Relaxed structures: Sc2ZnGa

In Sc2ZnGa, one Ga atom in 8 was replaced by Al, Si or Pb. All runs used one cell of 32 atoms, in which the atoms and the lattice relaxed.

Sc2ZnGa (P4/mmm), relaxed in PBEsol:
{"group": "P4/mmm", "cell": {"a": 4.664, "c": 3.31}, "sites": [["Ga", "1c", 0.5, 0.5, 0], ["Sc", "2e", 0, 0.5, 0.5], ["Zn", "1a", 0, 0, 0]]}

Sc2ZnGa (P4/mmm), relaxed in r2SCAN+SOC:
{"group": "P4/mmm", "cell": {"a": 4.706, "c": 3.339}, "sites": [["Ga", "1c", 0.5, 0.5, 0], ["Sc", "2e", 0, 0.5, 0.5], ["Zn", "1a", 0, 0, 0]]}

Al substituting for Ga in Sc2ZnGa (P4/mmm), 1 in 8, relaxed in r2SCAN:
{"group": "I4/mmm", "cell": {"a": 9.421, "c": 13.369}, "sites": [["Al", "2a", 0, 0, 0], ["Ga", "2b", 0, 0, 0.5], ["Ga", "4c", 0, 0.5, 0], ["Ga", "4d", 0, 0.5, 0.25], ["Ga", "4e", 0, 0, 0.2467], ["Sc", "16n", 0, 0.2487, 0.3756], ["Sc", "16n", 0, 0.2527, 0.1262], ["Zn", "8f", 0.25, 0.25, 0.25], ["Zn", "8h", 0.2459, 0.2459, 0]]}

Al substituting for Ga in Sc2ZnGa (P4/mmm), 1 in 8, relaxed in PBEsol:
{"group": "I4/mmm", "cell": {"a": 9.341, "c": 13.241}, "sites": [["Al", "2a", 0, 0, 0], ["Ga", "2b", 0, 0, 0.5], ["Ga", "4c", 0, 0.5, 0], ["Ga", "4d", 0, 0.5, 0.25], ["Ga", "4e", 0, 0, 0.247], ["Sc", "16n", 0, 0.2487, 0.3755], ["Sc", "16n", 0, 0.2526, 0.1262], ["Zn", "8f", 0.25, 0.25, 0.25], ["Zn", "8h", 0.2463, 0.2463, 0]]}

Al substituting for Ga in Sc2ZnGa (P4/mmm), 1 in 8, relaxed in r2SCAN+SOC:
{"group": "I4/mmm", "cell": {"a": 9.423, "c": 13.358}, "sites": [["Al", "2a", 0, 0, 0], ["Ga", "2b", 0, 0, 0.5], ["Ga", "4c", 0, 0.5, 0], ["Ga", "4d", 0, 0.5, 0.25], ["Ga", "4e", 0, 0, 0.2467], ["Sc", "16n", 0, 0.2487, 0.3756], ["Sc", "16n", 0, 0.2527, 0.1262], ["Zn", "8f", 0.25, 0.25, 0.25], ["Zn", "8h", 0.2459, 0.2459, 0]]}

Si substituting for Ga in Sc2ZnGa (P4/mmm), 1 in 8, relaxed in r2SCAN:
{"group": "I4/mmm", "cell": {"a": 9.39, "c": 13.36}, "sites": [["Ga", "2a", 0, 0, 0], ["Ga", "4c", 0, 0.5, 0], ["Ga", "4d", 0, 0.5, 0.25], ["Ga", "4e", 0, 0, 0.2452], ["Sc", "16n", 0, 0.247, 0.3763], ["Sc", "16n", 0, 0.2515, 0.1254], ["Si", "2b", 0, 0, 0.5], ["Zn", "8f", 0.25, 0.25, 0.25], ["Zn", "8h", 0.246, 0.246, 0]]}

Si substituting for Ga in Sc2ZnGa (P4/mmm), 1 in 8, relaxed in PBEsol:
{"group": "I4/mmm", "cell": {"a": 9.308, "c": 13.23}, "sites": [["Ga", "2b", 0, 0, 0.5], ["Ga", "4c", 0, 0.5, 0], ["Ga", "4d", 0, 0.5, 0.25], ["Ga", "4e", 0, 0, 0.2544], ["Sc", "16n", 0, 0.247, 0.1236], ["Sc", "16n", 0, 0.2514, 0.3746], ["Si", "2a", 0, 0, 0], ["Zn", "8f", 0.25, 0.25, 0.25], ["Zn", "8h", 0.2461, 0.2461, 0.5]]}

Si substituting for Ga in Sc2ZnGa (P4/mmm), 1 in 8, relaxed in r2SCAN+SOC:
{"group": "I4/mmm", "cell": {"a": 9.392, "c": 13.348}, "sites": [["Ga", "2a", 0, 0, 0], ["Ga", "4c", 0, 0.5, 0], ["Ga", "4d", 0, 0.5, 0.25], ["Ga", "4e", 0, 0, 0.2452], ["Sc", "16n", 0, 0.247, 0.3763], ["Sc", "16n", 0, 0.2515, 0.1254], ["Si", "2b", 0, 0, 0.5], ["Zn", "8f", 0.25, 0.25, 0.25], ["Zn", "8h", 0.246, 0.246, 0]]}

Pb substituting for Ga in Sc2ZnGa (P4/mmm), 1 in 8, relaxed in r2SCAN:
{"group": "I4/mmm", "cell": {"a": 9.461, "c": 13.468}, "sites": [["Ga", "2a", 0, 0, 0], ["Ga", "4c", 0, 0.5, 0], ["Ga", "4d", 0, 0.5, 0.25], ["Ga", "4e", 0, 0, 0.2478], ["Pb", "2b", 0, 0, 0.5], ["Sc", "16n", 0, 0.2491, 0.124], ["Sc", "16n", 0, 0.2577, 0.3705], ["Zn", "8f", 0.25, 0.25, 0.25], ["Zn", "8h", 0.2483, 0.2483, 0]]}

Pb substituting for Ga in Sc2ZnGa (P4/mmm), 1 in 8, relaxed in PBEsol:
{"group": "I4/mmm", "cell": {"a": 9.376, "c": 13.345}, "sites": [["Ga", "2a", 0, 0, 0], ["Ga", "4c", 0, 0.5, 0], ["Ga", "4d", 0, 0.5, 0.25], ["Ga", "4e", 0, 0, 0.2481], ["Pb", "2b", 0, 0, 0.5], ["Sc", "16n", 0, 0.2491, 0.124], ["Sc", "16n", 0, 0.258, 0.3705], ["Zn", "8f", 0.25, 0.25, 0.25], ["Zn", "8h", 0.2486, 0.2486, 0]]}

Pb substituting for Ga in Sc2ZnGa (P4/mmm), 1 in 8, relaxed in r2SCAN+SOC:
{"group": "I4/mmm", "cell": {"a": 9.458, "c": 13.465}, "sites": [["Ga", "2a", 0, 0, 0], ["Ga", "4c", 0, 0.5, 0], ["Ga", "4d", 0, 0.5, 0.25], ["Ga", "4e", 0, 0, 0.2475], ["Pb", "2b", 0, 0, 0.5], ["Sc", "16n", 0, 0.2493, 0.1241], ["Sc", "16n", 0, 0.2573, 0.3707], ["Zn", "8f", 0.25, 0.25, 0.25], ["Zn", "8h", 0.2479, 0.2479, 0]]}
